Relaxed structures: CuO

One point defect at a time was put into strained CuO: O vacancy; Cu vacancy. The perfect cell has 32 atoms. Its lattice was held, and the atoms relaxed.

CuO (P42/mmc), under +1.5% of biaxial strain in the (001) plane, relaxed in PBEsol (VASP):
{"group": "P4_2/mmc", "cell": {"a": 2.942, "c": 5.043}, "sites": [["Cu", "2c", 0, 0.5, 0], ["O", "2f", 0.5, 0.5, 0.25]]}

A neutral O vacancy in CuO (P42/mmc), under +1.5% of biaxial strain in the (001) plane, 32-atom cell, relaxed in PBEsol (VASP):
{"group": "I-42m", "cell": {"a": 8.321, "c": 10.087}, "sites": [["Cu", "8i", 0.1185, 0.1185, 0.887], ["Cu", "8i", 0.1249, 0.1249, 0.3713], ["Cu", "16j", 0.121, 0.3705, 0.1242], ["O", "2b", 0, 0, 0.5], ["O", "4c", 0, 0.5, 0], ["O", "4d", 0, 0.5, 0.25], ["O", "4e", 0, 0, 0.2384], ["O", "8i", 0.2438, 0.2438, 0.2454], ["O", "8i", 0.2495, 0.2495, 0.9978]]}

A neutral Cu vacancy in CuO (P42/mmc), under +1.5% of biaxial strain in the (001) plane, 32-atom cell, relaxed in PBEsol (VASP):
{"group": "Fmmm", "cell": {"a": 10.087, "b": 11.768, "c": 11.768}, "sites": [["Cu", "4b", 0, 0, 0.5], ["Cu", "8c", 0, 0.25, 0.25], ["Cu", "8h", 0, 0.2488, 0], ["Cu", "8i", 0, 0, 0.2501], ["Cu", "32p", 0.2499, 0.1245, 0.1287], ["O", "16n", 0.1237, 0, 0.3783], ["O", "16n", 0.134, 0, 0.1424], ["O", "32p", 0.1253, 0.2496, 0.1248]]}
